Relaxed structures: In2GaAlSb4

One point defect at a time was put into In2GaAlSb4: Al vacancy; In-on-Ga antisite. The perfect cell has 32 atoms. Its lattice was held, and the atoms relaxed.

A neutral Al vacancy in In2GaAlSb4 (P-4m2), 32-atom cell, relaxed in r2SCAN (VASP):
{"group": "I-4m2", "cell": {"a": 8.984, "c": 25.444}, "sites": [["Al", "2b", 0, 0, 0.5], ["Al", "4f", 0, 0.5, 0.0005], ["Ga", "2c", 0, 0.5, 0.25], ["Ga", "2d", 0, 0.5, 0.75], ["Ga", "4e", 0, 0, 0.2506], ["In", "16j", 0.2406, 0.2496, 0.1226], ["Sb", "8i", 0, 0.2335, 0.0505], ["Sb", "8i", 0, 0.2493, 0.8088], ["Sb", "8i", 0, 0.2504, 0.5589], ["Sb", "8i", 0, 0.2518, 0.3092]]}

A neutral Al vacancy in In2GaAlSb4 (P-4m2), 32-atom cell, relaxed in PBEsol (VASP):
{"group": "I-4m2", "cell": {"a": 8.954, "c": 25.283}, "sites": [["Al", "2b", 0, 0, 0.5], ["Al", "4f", 0, 0.5, 0.0014], ["Ga", "2c", 0, 0.5, 0.25], ["Ga", "2d", 0, 0.5, 0.75], ["Ga", "4e", 0, 0, 0.2522], ["In", "16j", 0.2373, 0.2478, 0.1217], ["Sb", "8i", 0, 0.2238, 0.0466], ["Sb", "8i", 0, 0.2479, 0.8086], ["Sb", "8i", 0, 0.2513, 0.559], ["Sb", "8i", 0, 0.2538, 0.3106]]}

A neutral In-on-Ga antisite in In2GaAlSb4 (P-4m2), 32-atom cell, relaxed in r2SCAN (VASP):
{"group": "I-4m2", "cell": {"a": 8.984, "c": 25.444}, "sites": [["Al", "2c", 0, 0.5, 0.25], ["Al", "2d", 0, 0.5, 0.75], ["Al", "4e", 0, 0, 0.248], ["Ga", "2b", 0, 0, 0.5], ["Ga", "4f", 0, 0.5, 0.0006], ["In", "2a", 0, 0, 0], ["In", "16j", 0.2467, 0.2474, 0.6256], ["Sb", "8i", 0, 0.2474, 0.3067], ["Sb", "8i", 0, 0.2501, 0.5576], ["Sb", "8i", 0, 0.2515, 0.809], ["Sb", "8i", 0, 0.2602, 0.0614]]}

A neutral In-on-Ga antisite in In2GaAlSb4 (P-4m2), 32-atom cell, relaxed in PBEsol (VASP):
{"group": "I-4m2", "cell": {"a": 8.954, "c": 25.283}, "sites": [["Al", "2c", 0, 0.5, 0.25], ["Al", "2d", 0, 0.5, 0.75], ["Al", "4e", 0, 0, 0.2521], ["Ga", "2a", 0, 0, 0], ["Ga", "4f", 0, 0.5, 0.5004], ["In", "2b", 0, 0, 0.5], ["In", "16j", 0.2467, 0.2474, 0.1255], ["Sb", "8i", 0, 0.2474, 0.8069], ["Sb", "8i", 0, 0.2501, 0.0576], ["Sb", "8i", 0, 0.2515, 0.3092], ["Sb", "8i", 0, 0.2602, 0.5614]]}
